Relaxed structures: Nb6WPd

Films of Nb6WPd with (100) faces were cut to different thicknesses. Each has the bulk's composition, and bare surfaces. Indices refer to the conventional cell of the ordered crystal (I4/mmm). On the tetragonal axes of the simpler crystal in which Pd and W aren't told apart, (100) is of the type {110}. The in-plane lattice was held at the bulk's, and all atoms relaxed.

Nb6WPd (I4/mmm), relaxed in r2SCAN+rVV10:
{"group": "I4/mmm", "cell": {"a": 4.594, "c": 13.041}, "sites": [["Nb", "4e", 0, 0, 0.2465], ["Nb", "8g", 0, 0.5, 0.1234], ["Pd", "2b", 0, 0, 0.5], ["W", "2a", 0, 0, 0]]}

The (100) surface of Nb6WPd (I4/mmm), 4.6 Å film, relaxed in r2SCAN:
16
Lattice="4.6064 0 0 0 13.0803 0 0 0 15.2878" pbc="T T F"
Pd 2.303 0 6.466
Nb 0 1.665 6.525
Nb 2.303 3.329 6.524
Nb 2.303 9.751 6.524
Nb 0 11.416 6.525
Nb 0 4.914 6.637
Nb 0 8.166 6.637
W 2.303 6.54 6.832
W 0 0 8.455
Nb 2.303 1.626 8.651
Nb 2.303 11.454 8.651
Nb 0 3.211 8.764
Nb 2.303 4.875 8.763
Pd 0 6.54 8.822
Nb 2.303 8.205 8.763
Nb 0 9.869 8.764

The (100) surface of Nb6WPd (I4/mmm), 4.6 Å film, relaxed in PBEsol:
16
Lattice="4.5756 0 0 0 12.9388 0 0 0 15.2878" pbc="T T F"
Pd 2.288 0 6.481
Nb 0 1.641 6.541
Nb 2.288 3.275 6.532
Nb 2.288 9.663 6.532
Nb 0 11.298 6.541
Nb 0 4.852 6.639
Nb 0 8.087 6.639
W 2.288 6.469 6.815
W 0 0 8.473
Nb 2.288 1.617 8.649
Nb 2.288 11.322 8.649
Nb 2.288 4.828 8.746
Nb 2.288 8.111 8.746
Nb 0 3.194 8.756
Pd 0 6.469 8.807
Nb 0 9.745 8.756

The (100) surface of Nb6WPd (I4/mmm), 6.9 Å film, relaxed in r2SCAN:
24
Lattice="4.6064 0 0 0 13.0803 0 0 0 17.5757" pbc="T T F"
Nb 2.303 3.347 6.44
Nb 2.303 9.733 6.44
Nb 0 4.926 6.509
Nb 0 8.154 6.509
Pd 2.303 0 6.626
Nb 0 1.658 6.599
W 2.303 6.54 6.622
Nb 0 11.422 6.599
W 0 0 8.788
Nb 2.303 1.654 8.788
Nb 0 3.261 8.788
Nb 2.303 4.943 8.788
Pd 0 6.54 8.788
Nb 2.303 8.137 8.788
Nb 0 9.819 8.788
Nb 2.303 11.426 8.788
Pd 2.303 0 10.95
Nb 0 1.658 10.977
W 2.303 6.54 10.953
Nb 0 11.422 10.977
Nb 2.303 3.347 11.136
Nb 0 4.926 11.067
Nb 0 8.154 11.067
Nb 2.303 9.733 11.136

The (100) surface of Nb6WPd (I4/mmm), 6.9 Å film, relaxed in PBEsol:
24
Lattice="4.5756 0 0 0 12.9388 0 0 0 17.5757" pbc="T T F"
Nb 2.288 3.301 6.467
Nb 0 4.872 6.528
Nb 0 8.067 6.528
Nb 2.288 9.638 6.467
Pd 2.288 0 6.637
Nb 0 1.641 6.609
W 2.288 6.469 6.628
Nb 0 11.298 6.609
W 0 0 8.788
Nb 2.288 1.638 8.788
Nb 0 3.229 8.788
Nb 2.288 4.884 8.788
Pd 0 6.469 8.788
Nb 2.288 8.055 8.788
Nb 0 9.71 8.788
Nb 2.288 11.301 8.788
Pd 2.288 0 10.939
W 2.288 6.469 10.948
Nb 0 1.641 10.966
Nb 0 4.872 11.048
Nb 0 8.067 11.048
Nb 0 11.298 10.966
Nb 2.288 3.301 11.109
Nb 2.288 9.638 11.109

The (100) surface of Nb6WPd (I4/mmm), 9.2 Å film, relaxed in r2SCAN:
32
Lattice="4.6064 0 0 0 13.0803 0 0 0 19.8635" pbc="T T F"
Nb 2.303 3.356 6.472
Nb 0 4.936 6.532
Nb 0 8.144 6.532
Nb 2.303 9.724 6.472
Pd 2.303 0 6.556
Nb 0 1.664 6.58
Nb 0 11.416 6.58
W 2.303 6.54 6.723
W 0 0 8.719
Nb 2.303 1.64 8.707
Nb 2.303 11.441 8.707
Nb 0 3.261 8.767
Nb 2.303 4.927 8.82
Nb 2.303 8.153 8.82
Nb 0 9.82 8.767
Pd 0 6.54 8.864
Pd 2.303 0 11
Nb 0 1.613 11.044
Nb 0 11.467 11.044
Nb 2.303 3.279 11.096
W 2.303 6.54 11.145
Nb 2.303 9.801 11.096
Nb 0 4.9 11.156
Nb 0 8.18 11.156
W 0 0 13.141
Nb 2.303 1.604 13.332
Nb 2.303 4.876 13.283
Pd 0 6.54 13.307
Nb 2.303 8.204 13.283
Nb 2.303 11.476 13.332
Nb 0 3.184 13.391
Nb 0 9.897 13.391

The (100) surface of Nb6WPd (I4/mmm), 9.2 Å film, relaxed in PBEsol:
32
Lattice="4.5756 0 0 0 12.9388 0 0 0 19.8635" pbc="T T F"
Nb 2.288 3.305 6.496
Nb 2.288 9.634 6.496
Pd 2.288 0 6.578
Nb 0 1.64 6.601
Nb 0 4.88 6.562
Nb 0 8.059 6.562
Nb 0 11.299 6.601
W 2.288 6.469 6.726
W 0 0 8.734
Nb 2.288 1.624 8.721
Nb 2.288 11.315 8.721
Nb 0 3.225 8.778
Nb 2.288 4.865 8.821
Nb 2.288 8.074 8.821
Nb 0 9.714 8.778
Pd 0 6.469 8.865
Pd 2.288 0 10.998
Nb 0 1.605 11.043
Nb 0 11.334 11.043
Nb 2.288 3.244 11.086
Nb 0 4.845 11.143
W 2.288 6.469 11.129
Nb 0 8.094 11.143
Nb 2.288 9.694 11.086
W 0 0 13.137
Nb 2.288 1.589 13.302
Nb 2.288 4.829 13.263
Pd 0 6.469 13.286
Nb 2.288 8.11 13.263
Nb 2.288 11.349 13.302
Nb 0 3.165 13.368
Nb 0 9.774 13.368

The (100) surface of Nb6WPd (I4/mmm), 11.4 Å film, relaxed in r2SCAN:
40
Lattice="4.6064 0 0 0 13.0803 0 0 0 22.1514" pbc="T T F"
Nb 2.303 3.369 6.449
Nb 2.303 9.711 6.449
Nb 0 4.933 6.477
Nb 0 8.147 6.477
Pd 2.303 0 6.576
Nb 0 1.659 6.601
Nb 0 11.421 6.601
W 2.303 6.54 6.662
Nb 2.303 1.628 8.738
Nb 2.303 11.452 8.738
W 0 0 8.771
Nb 0 3.249 8.755
Nb 2.303 4.929 8.803
Pd 0 6.54 8.783
Nb 2.303 8.151 8.803
Nb 0 9.831 8.755
Pd 2.303 0 11.076
Nb 0 1.611 11.076
Nb 2.303 3.312 11.076
Nb 0 4.92 11.076
W 2.303 6.54 11.076
Nb 0 8.16 11.076
Nb 2.303 9.769 11.076
Nb 0 11.469 11.076
Nb 2.303 4.929 13.348
Nb 2.303 8.151 13.348
W 0 0 13.38
Nb 2.303 1.628 13.414
Nb 0 3.249 13.397
Pd 0 6.54 13.368
Nb 0 9.831 13.397
Nb 2.303 11.452 13.414
W 2.303 6.54 15.489
Pd 2.303 0 15.575
Nb 0 1.659 15.55
Nb 0 11.421 15.55
Nb 2.303 3.369 15.703
Nb 0 4.933 15.674
Nb 0 8.147 15.674
Nb 2.303 9.711 15.703

The (100) surface of Nb6WPd (I4/mmm), 11.4 Å film, relaxed in PBEsol:
40
Lattice="4.5756 0 0 0 12.9388 0 0 0 22.1514" pbc="T T F"
Nb 2.288 3.315 6.485
Nb 0 4.877 6.521
Nb 0 8.062 6.521
Nb 2.288 9.624 6.485
Pd 2.288 0 6.603
Nb 0 1.634 6.624
Nb 0 11.305 6.624
W 2.288 6.469 6.676
W 0 0 8.785
Nb 2.288 1.614 8.756
Nb 0 3.215 8.773
Nb 2.288 4.869 8.815
Pd 0 6.469 8.801
Nb 2.288 8.07 8.815
Nb 0 9.724 8.773
Nb 2.288 11.324 8.756
Pd 2.288 0 11.076
Nb 0 1.601 11.076
Nb 2.288 3.274 11.076
Nb 0 4.865 11.076
W 2.288 6.469 11.076
Nb 0 8.074 11.076
Nb 2.288 9.665 11.076
Nb 0 11.338 11.076
Nb 2.288 4.869 13.337
Nb 2.288 8.07 13.337
W 0 0 13.366
Nb 2.288 1.614 13.395
Nb 0 3.215 13.378
Pd 0 6.469 13.35
Nb 0 9.724 13.378
Nb 2.288 11.324 13.395
Pd 2.288 0 15.548
Nb 0 1.634 15.527
W 2.288 6.469 15.476
Nb 0 11.305 15.527
Nb 0 4.877 15.63
Nb 0 8.062 15.63
Nb 2.288 3.315 15.667
Nb 2.288 9.624 15.667

The (100) surface of Nb6WPd (I4/mmm), 11.4 Å film, relaxed in r2SCAN+rVV10:
40
Lattice="4.5943 0 0 0 13.0414 0 0 0 22.1514" pbc="T T F"
Nb 2.297 3.353 6.454
Nb 0 4.918 6.485
Nb 0 8.123 6.485
Nb 2.297 9.688 6.454
Pd 2.297 0 6.587
Nb 0 1.65 6.602
Nb 0 11.392 6.602
W 2.297 6.521 6.67
Nb 2.297 1.624 8.745
Nb 2.297 11.418 8.745
W 0 0 8.778
Nb 0 3.239 8.759
Nb 2.297 4.913 8.808
Pd 0 6.521 8.791
Nb 2.297 8.129 8.808
Nb 0 9.802 8.759
Pd 2.297 0 11.076
Nb 0 1.608 11.076
Nb 2.297 3.301 11.076
Nb 0 4.906 11.076
W 2.297 6.521 11.076
Nb 0 8.136 11.076
Nb 2.297 9.741 11.076
Nb 0 11.433 11.076
Nb 2.297 4.913 13.343
Nb 2.297 8.129 13.343
W 0 0 13.374
Nb 2.297 1.624 13.406
Nb 0 3.239 13.392
Pd 0 6.521 13.361
Nb 0 9.802 13.392
Nb 2.297 11.418 13.406
Nb 0 1.65 15.549
W 2.297 6.521 15.482
Nb 0 11.392 15.549
Pd 2.297 0 15.564
Nb 2.297 3.353 15.697
Nb 0 4.918 15.666
Nb 0 8.123 15.666
Nb 2.297 9.688 15.697
